Relaxed structures: CdMg3S2Te2

Biaxial strain was applied to CdMg3S2Te2 in the (001) plane. Positive strain is tensile. Indices refer to the conventional cell of the ordered crystal (Pm). On the hexagonal axes of the simpler crystal in which Mg and Cd aren't told apart, (001) is of the type {0001}. The atoms and the rest of the lattice relaxed, so that the only stress is the imposed one.

CdMg3S2Te2 (Pm), relaxed in r2SCAN:
{"group": "Pm", "cell": {"a": 7.465, "b": 4.314, "c": 7.491, "beta": 109.38}, "sites": [["Cd", "1b", 0.007, 0.5, 0.5203], ["Mg", "1a", 0.5093, 0, 0.5298], ["Mg", "1a", 0.9938, 0, 0.971], ["Mg", "1b", 0.487, 0.5, 0.9706], ["S", "1a", 0.8684, 0, 0.6265], ["S", "1b", 0.3819, 0.5, 0.6249], ["Te", "1a", 0.3787, 0, 0.1335], ["Te", "1b", 0.874, 0.5, 0.1233]]}

CdMg3S2Te2 (Pm), -1.5% biaxial strain in the (001) plane, relaxed in r2SCAN:
{"group": "Pm", "cell": {"a": 7.354, "b": 4.25, "c": 7.554, "beta": 108.92}, "sites": [["Cd", "1b", 0.0059, 0.5, 0.5167], ["Mg", "1a", 0.5086, 0, 0.5283], ["Mg", "1a", 0.9937, 0, 0.9686], ["Mg", "1b", 0.4857, 0.5, 0.9688], ["S", "1a", 0.8692, 0, 0.6283], ["S", "1b", 0.3824, 0.5, 0.627], ["Te", "1a", 0.38, 0, 0.1371], ["Te", "1b", 0.8745, 0.5, 0.1251]]}

CdMg3S2Te2 (Pm), -1.5% biaxial strain in the (001) plane, relaxed in PBEsol:
{"group": "Pm", "cell": {"a": 7.3, "b": 4.224, "c": 7.53, "beta": 108.81}, "sites": [["Cd", "1b", 0.0056, 0.5, 0.516], ["Mg", "1a", 0.5088, 0, 0.5298], ["Mg", "1a", 0.994, 0, 0.9671], ["Mg", "1b", 0.4847, 0.5, 0.9685], ["S", "1a", 0.8707, 0, 0.626], ["S", "1b", 0.38, 0.5, 0.6264], ["Te", "1a", 0.3811, 0, 0.1399], ["Te", "1b", 0.875, 0.5, 0.1264]]}

CdMg3S2Te2 (Pm), -0.75% biaxial strain in the (001) plane, relaxed in r2SCAN:
{"group": "Pm", "cell": {"a": 7.41, "b": 4.282, "c": 7.522, "beta": 109.16}, "sites": [["Cd", "1b", 0.0063, 0.5, 0.5185], ["Mg", "1a", 0.509, 0, 0.5292], ["Mg", "1a", 0.9938, 0, 0.9699], ["Mg", "1b", 0.4863, 0.5, 0.9696], ["S", "1a", 0.8688, 0, 0.6275], ["S", "1b", 0.382, 0.5, 0.6258], ["Te", "1a", 0.3795, 0, 0.1354], ["Te", "1b", 0.8743, 0.5, 0.1242]]}

CdMg3S2Te2 (Pm), -0.75% biaxial strain in the (001) plane, relaxed in PBEsol:
{"group": "Pm", "cell": {"a": 7.355, "b": 4.256, "c": 7.496, "beta": 109.05}, "sites": [["Cd", "1b", 0.0061, 0.5, 0.5177], ["Mg", "1a", 0.5093, 0, 0.5309], ["Mg", "1a", 0.9942, 0, 0.9684], ["Mg", "1b", 0.4852, 0.5, 0.9693], ["S", "1a", 0.8705, 0, 0.6252], ["S", "1b", 0.3795, 0.5, 0.625], ["Te", "1a", 0.3806, 0, 0.1382], ["Te", "1b", 0.8746, 0.5, 0.1253]]}

CdMg3S2Te2 (Pm), +0.75% biaxial strain in the (001) plane, relaxed in r2SCAN:
{"group": "Pm", "cell": {"a": 7.46, "b": 4.347, "c": 7.522, "beta": 109.63}, "sites": [["Cd", "1b", 0.5217, 0.5, 0.0073], ["Mg", "1a", 0.5309, 0, 0.5096], ["Mg", "1a", 0.9721, 0, 0.9941], ["Mg", "1b", 0.9717, 0.5, 0.4875], ["S", "1a", 0.6257, 0, 0.8681], ["S", "1b", 0.6239, 0.5, 0.3815], ["Te", "1a", 0.132, 0, 0.3782], ["Te", "1b", 0.1221, 0.5, 0.8737]]}

CdMg3S2Te2 (Pm), +0.75% biaxial strain in the (001) plane, relaxed in PBEsol:
{"group": "Pm", "cell": {"a": 7.428, "b": 4.321, "c": 7.467, "beta": 109.53}, "sites": [["Cd", "1b", 0.5208, 0.5, 0.007], ["Mg", "1a", 0.5332, 0, 0.5102], ["Mg", "1a", 0.9708, 0, 0.9947], ["Mg", "1b", 0.9713, 0.5, 0.4862], ["S", "1a", 0.6232, 0, 0.8699], ["S", "1b", 0.6228, 0.5, 0.3787], ["Te", "1a", 0.1351, 0, 0.3795], ["Te", "1b", 0.1228, 0.5, 0.8738]]}

CdMg3S2Te2 (Pm), +1.5% biaxial strain in the (001) plane, relaxed in r2SCAN:
{"group": "Pm", "cell": {"a": 7.429, "b": 4.379, "c": 7.578, "beta": 109.86}, "sites": [["Cd", "1b", 0.5232, 0.5, 0.0078], ["Mg", "1a", 0.5316, 0, 0.51], ["Mg", "1a", 0.9733, 0, 0.9942], ["Mg", "1b", 0.9726, 0.5, 0.488], ["S", "1a", 0.6249, 0, 0.8678], ["S", "1b", 0.623, 0.5, 0.3813], ["Te", "1a", 0.1303, 0, 0.3776], ["Te", "1b", 0.1211, 0.5, 0.8733]]}

CdMg3S2Te2 (Pm), +1.5% biaxial strain in the (001) plane, relaxed in PBEsol:
{"group": "Pm", "cell": {"a": 7.395, "b": 4.353, "c": 7.522, "beta": 109.78}, "sites": [["Cd", "1b", 0.5223, 0.5, 0.0076], ["Mg", "1a", 0.5343, 0, 0.5106], ["Mg", "1a", 0.972, 0, 0.9949], ["Mg", "1b", 0.9724, 0.5, 0.4867], ["S", "1a", 0.6223, 0, 0.8696], ["S", "1b", 0.6218, 0.5, 0.3784], ["Te", "1a", 0.1335, 0, 0.3789], ["Te", "1b", 0.1215, 0.5, 0.8733]]}

CdMg3S2Te2 (Pm), +1.5% biaxial strain in the (001) plane, other dimensions held, relaxed in r2SCAN:
{"group": "Pm", "cell": {"a": 7.504, "b": 4.379, "c": 7.578, "beta": 109.65}, "sites": [["Cd", "1b", 0.5215, 0.5, 0.0071], ["Mg", "1a", 0.5302, 0, 0.5096], ["Mg", "1a", 0.9726, 0, 0.9939], ["Mg", "1b", 0.9719, 0.5, 0.4878], ["S", "1a", 0.6263, 0, 0.8684], ["S", "1b", 0.6244, 0.5, 0.3817], ["Te", "1a", 0.1309, 0, 0.3778], ["Te", "1b", 0.1221, 0.5, 0.8737]]}

CdMg3S2Te2 (Pm), +1.5% biaxial strain in the (001) plane, other dimensions held, relaxed in PBEsol:
{"group": "Pm", "cell": {"a": 7.474, "b": 4.353, "c": 7.522, "beta": 109.56}, "sites": [["Cd", "1b", 0.5209, 0.5, 0.007], ["Mg", "1a", 0.5321, 0, 0.5099], ["Mg", "1a", 0.9714, 0, 0.9944], ["Mg", "1b", 0.9715, 0.5, 0.4867], ["S", "1a", 0.624, 0, 0.8701], ["S", "1b", 0.6233, 0.5, 0.3789], ["Te", "1a", 0.1337, 0, 0.379], ["Te", "1b", 0.1231, 0.5, 0.8739]]}
